Relaxed structures: Pd2Pt6In

Biaxial strain was applied to Pd2Pt6In in the (100) plane. Positive strain is tensile. Indices refer to the conventional cell of the ordered crystal (Imm2). On the tetragonal axes of the simpler crystal in which Pd and Pt aren't told apart, (100) is of the type {001}. The atoms and the rest of the lattice relaxed, so that the only stress is the imposed one.

Pd2Pt6In (Imm2), relaxed in HSE06:
{"group": "Imm2", "cell": {"a": 3.889, "b": 8.442, "c": 8.468}, "sites": [["In", "2a", 0, 0, 0.0029], ["Pd", "4d", 0, 0.3333, 0.6664], ["Pt", "2a", 0, 0, 0.3357], ["Pt", "2a", 0, 0, 0.6667], ["Pt", "4d", 0, 0.3322, 0.3321], ["Pt", "4d", 0, 0.3345, 0.9989]]}

Pd2Pt6In (Imm2), +0.75% biaxial strain in the (100) plane, relaxed in r2SCAN:
{"group": "Imm2", "cell": {"a": 3.89, "b": 8.495, "c": 8.506}, "sites": [["In", "2a", 0, 0, 0.0025], ["Pd", "4d", 0, 0.3331, 0.6667], ["Pt", "2a", 0, 0, 0.3353], ["Pt", "2a", 0, 0, 0.6663], ["Pt", "4d", 0, 0.3322, 0.3321], ["Pt", "4d", 0, 0.3345, 0.9991]]}

Pd2Pt6In (Imm2), +0.75% biaxial strain in the (100) plane, relaxed in PBEsol:
{"group": "Imm2", "cell": {"a": 3.874, "b": 8.441, "c": 8.448}, "sites": [["In", "2a", 0, 0, 0.0027], ["Pd", "4d", 0, 0.3327, 0.667], ["Pt", "2a", 0, 0, 0.3356], ["Pt", "2a", 0, 0, 0.6662], ["Pt", "4d", 0, 0.3318, 0.3316], ["Pt", "4d", 0, 0.3347, 0.9992]]}

Pd2Pt6In (Imm2), +0.75% biaxial strain in the (100) plane, relaxed in HSE06:
{"group": "Imm2", "cell": {"a": 3.842, "b": 8.505, "c": 8.53}, "sites": [["In", "2a", 0, 0, 0.003], ["Pd", "4d", 0, 0.3332, 0.6664], ["Pt", "2a", 0, 0, 0.3357], ["Pt", "2a", 0, 0, 0.6665], ["Pt", "4d", 0, 0.3325, 0.3321], ["Pt", "4d", 0, 0.3345, 0.9988]]}

Pd2Pt6In (Imm2), +1.5% biaxial strain in the (100) plane, relaxed in r2SCAN:
{"group": "Imm2", "cell": {"a": 3.847, "b": 8.558, "c": 8.57}, "sites": [["In", "2a", 0, 0, 0.0026], ["Pd", "4d", 0, 0.3331, 0.6667], ["Pt", "2a", 0, 0, 0.3354], ["Pt", "2a", 0, 0, 0.6661], ["Pt", "4d", 0, 0.3323, 0.3322], ["Pt", "4d", 0, 0.3347, 0.9991]]}

Pd2Pt6In (Imm2), +1.5% biaxial strain in the (100) plane, relaxed in PBEsol:
{"group": "Imm2", "cell": {"a": 3.831, "b": 8.504, "c": 8.511}, "sites": [["In", "2a", 0, 0, 0.0028], ["Pd", "4d", 0, 0.3327, 0.667], ["Pt", "2a", 0, 0, 0.3357], ["Pt", "2a", 0, 0, 0.6659], ["Pt", "4d", 0, 0.3319, 0.3316], ["Pt", "4d", 0, 0.3349, 0.9992]]}

Pd2Pt6In (Imm2), +1.5% biaxial strain in the (100) plane, relaxed in HSE06:
{"group": "Imm2", "cell": {"a": 3.797, "b": 8.568, "c": 8.594}, "sites": [["In", "2a", 0, 0, 0.003], ["Pd", "4d", 0, 0.3332, 0.6665], ["Pt", "2a", 0, 0, 0.3357], ["Pt", "2a", 0, 0, 0.6664], ["Pt", "4d", 0, 0.3328, 0.3323], ["Pt", "4d", 0, 0.3345, 0.9987]]}

Pd2Pt6In (Imm2), +2.25% biaxial strain in the (100) plane, relaxed in r2SCAN:
{"group": "Imm2", "cell": {"a": 3.804, "b": 8.622, "c": 8.633}, "sites": [["In", "2a", 0, 0, 0.0026], ["Pd", "4d", 0, 0.333, 0.6667], ["Pt", "2a", 0, 0, 0.3355], ["Pt", "2a", 0, 0, 0.6659], ["Pt", "4d", 0, 0.3326, 0.3323], ["Pt", "4d", 0, 0.3348, 0.9991]]}

Pd2Pt6In (Imm2), +2.25% biaxial strain in the (100) plane, relaxed in PBEsol:
{"group": "Imm2", "cell": {"a": 3.789, "b": 8.566, "c": 8.573}, "sites": [["In", "2a", 0, 0, 0.0028], ["Pd", "4d", 0, 0.3326, 0.6669], ["Pt", "2a", 0, 0, 0.3358], ["Pt", "2a", 0, 0, 0.6657], ["Pt", "4d", 0, 0.332, 0.3317], ["Pt", "4d", 0, 0.335, 0.9992]]}

Pd2Pt6In (Imm2), +2.25% biaxial strain in the (100) plane, relaxed in HSE06:
{"group": "Imm2", "cell": {"a": 3.755, "b": 8.632, "c": 8.657}, "sites": [["In", "2a", 0, 0, 0.003], ["Pd", "4d", 0, 0.3331, 0.6665], ["Pt", "2a", 0, 0, 0.3357], ["Pt", "2a", 0, 0, 0.6661], ["Pt", "4d", 0, 0.333, 0.3324], ["Pt", "4d", 0, 0.3345, 0.9987]]}

Pd2Pt6In (Imm2), +2.25% biaxial strain in the (100) plane, other dimensions held, relaxed in r2SCAN:
{"group": "Imm2", "cell": {"a": 3.933, "b": 8.622, "c": 8.633}, "sites": [["In", "2a", 0, 0, 0.0022], ["Pd", "4d", 0, 0.3328, 0.6669], ["Pt", "2a", 0, 0, 0.336], ["Pt", "2a", 0, 0, 0.666], ["Pt", "4d", 0, 0.3322, 0.332], ["Pt", "4d", 0, 0.335, 0.999]]}

Pd2Pt6In (Imm2), +2.25% biaxial strain in the (100) plane, other dimensions held, relaxed in PBEsol:
{"group": "Imm2", "cell": {"a": 3.915, "b": 8.566, "c": 8.573}, "sites": [["In", "2a", 0, 0, 0.0025], ["Pd", "4d", 0, 0.3323, 0.6672], ["Pt", "2a", 0, 0, 0.3364], ["Pt", "2a", 0, 0, 0.6659], ["Pt", "4d", 0, 0.3317, 0.3313], ["Pt", "4d", 0, 0.3352, 0.9991]]}

Pd2Pt6In (Imm2), +2.25% biaxial strain in the (100) plane, other dimensions held, relaxed in HSE06:
{"group": "Imm2", "cell": {"a": 3.889, "b": 8.632, "c": 8.657}, "sites": [["In", "2a", 0, 0, 0.0028], ["Pd", "4d", 0, 0.3329, 0.6666], ["Pt", "2a", 0, 0, 0.3366], ["Pt", "2a", 0, 0, 0.6664], ["Pt", "4d", 0, 0.3326, 0.3321], ["Pt", "4d", 0, 0.3349, 0.9985]]}
